Relaxed structures: LaY

The crystal structure of LaY at 4 GPa was changed from P-6m2 to R3m, P63/mmc or CuPt type. The composition was held, and the atoms and the lattice relaxed at 4 GPa within each structure's symmetry.

LaY (R3m), at 4 GPa, relaxed in LDA (Quantum ESPRESSO):
{"group": "R3m", "cell": {"a": 3.45, "c": 49.518}, "sites": [["La", "3a", 0, 0, 0.0007], ["La", "3a", 0, 0, 0.4992], ["La", "3a", 0, 0, 0.6109], ["Y", "3a", 0, 0, 0.1106], ["Y", "3a", 0, 0, 0.3895], ["Y", "3a", 0, 0, 0.887]]}

LaY (P63/mmc), at 4 GPa, relaxed in LDA (Quantum ESPRESSO):
{"group": "P6_3/mmc", "cell": {"a": 3.446, "c": 11.169}, "sites": [["La", "2d", "1/3", "2/3", 0.75], ["Y", "2a", 0, 0, 0]]}

LaY (R-3m), at 4 GPa, relaxed in LDA (Quantum ESPRESSO):
{"group": "R-3m", "cell": {"a": 3.448, "c": 16.432}, "sites": [["La", "3a", 0, 0, 0], ["Y", "3b", 0, 0, 0.5]]}
